Relaxed structures: In4Se3S

In In4Se3S, one In atom in 16 (site 3 of 4) was replaced by Si, Zn or Hg. All runs used one cell of 32 atoms, in which the atoms and the lattice relaxed.

Si substituting for In (site 3 of 4) in In4Se3S (P3m1), 1 in 16, spin-polarized, relaxed in PBE+D3(BJ) (VASP):
{"group": "P3m1", "cell": {"a": 8.018, "c": 16.259}, "sites": [["In", "1a", 0, 0, 0.9335], ["In", "1b", "1/3", "2/3", 0.4116], ["In", "1b", "1/3", "2/3", 0.5828], ["In", "3d", 0.335, 0.1675, 0.5824], ["In", "3d", 0.3357, 0.1678, 0.4104], ["In", "3d", 0.5027, 0.0055, 0.9201], ["In", "3d", 0.5032, 0.0064, 0.092], ["S", "1c", "2/3", "1/3", 0.1638], ["S", "3d", 0.1449, 0.2899, 0.15], ["Se", "1a", 0, 0, 0.3335], ["Se", "1a", 0, 0, 0.6612], ["Se", "1c", "2/3", "1/3", 0.836], ["Se", "3d", 0.0006, 0.5003, 0.663], ["Se", "3d", 0.0026, 0.5013, 0.3297], ["Se", "3d", 0.1621, 0.3241, 0.8465], ["Si", "1a", 0, 0, 0.0956]]}

Zn substituting for In (site 3 of 4) in In4Se3S (P3m1), 1 in 16, spin-polarized, relaxed in PBE+D3(BJ) (VASP):
{"group": "P3m1", "cell": {"a": 7.992, "c": 16.159}, "sites": [["In", "1a", 0, 0, 0.9365], ["In", "1b", "1/3", "2/3", 0.4106], ["In", "1b", "1/3", "2/3", 0.5831], ["In", "3d", 0.0021, 0.501, 0.0907], ["In", "3d", 0.0021, 0.501, 0.918], ["In", "3d", 0.3338, 0.1669, 0.4107], ["In", "3d", 0.3339, 0.167, 0.5833], ["S", "1c", "2/3", "1/3", 0.1575], ["S", "3d", 0.1616, 0.3232, 0.1538], ["Se", "1a", 0, 0, 0.3311], ["Se", "1a", 0, 0, 0.6634], ["Se", "1c", "2/3", "1/3", 0.8387], ["Se", "3d", 0.0004, 0.5002, 0.3304], ["Se", "3d", 0.0007, 0.5004, 0.664], ["Se", "3d", 0.1618, 0.3236, 0.8418], ["Zn", "1a", 0, 0, 0.1013]]}

Hg substituting for In (site 3 of 4) in In4Se3S (P3m1), 1 in 16, spin-polarized, relaxed in PBE+D3(BJ) (VASP):
{"group": "P3m1", "cell": {"a": 8.033, "c": 16.196}, "sites": [["Hg", "1a", 0, 0, 0.0814], ["In", "1a", 0, 0, 0.9157], ["In", "1b", "1/3", "2/3", 0.4109], ["In", "1b", "1/3", "2/3", 0.5833], ["In", "3d", 0.0021, 0.501, 0.9221], ["In", "3d", 0.0081, 0.504, 0.0952], ["In", "3d", 0.3329, 0.1664, 0.4108], ["In", "3d", 0.3338, 0.1669, 0.5831], ["S", "1c", "2/3", "1/3", 0.1558], ["S", "3d", 0.1673, 0.3346, 0.1604], ["Se", "1a", 0, 0, 0.3315], ["Se", "1a", 0, 0, 0.6625], ["Se", "1c", "2/3", "1/3", 0.843], ["Se", "3d", 0.0001, 0.5001, 0.3319], ["Se", "3d", 0.1686, 0.3372, 0.8388], ["Se", "3d", 0.5, 0.0001, 0.663]]}
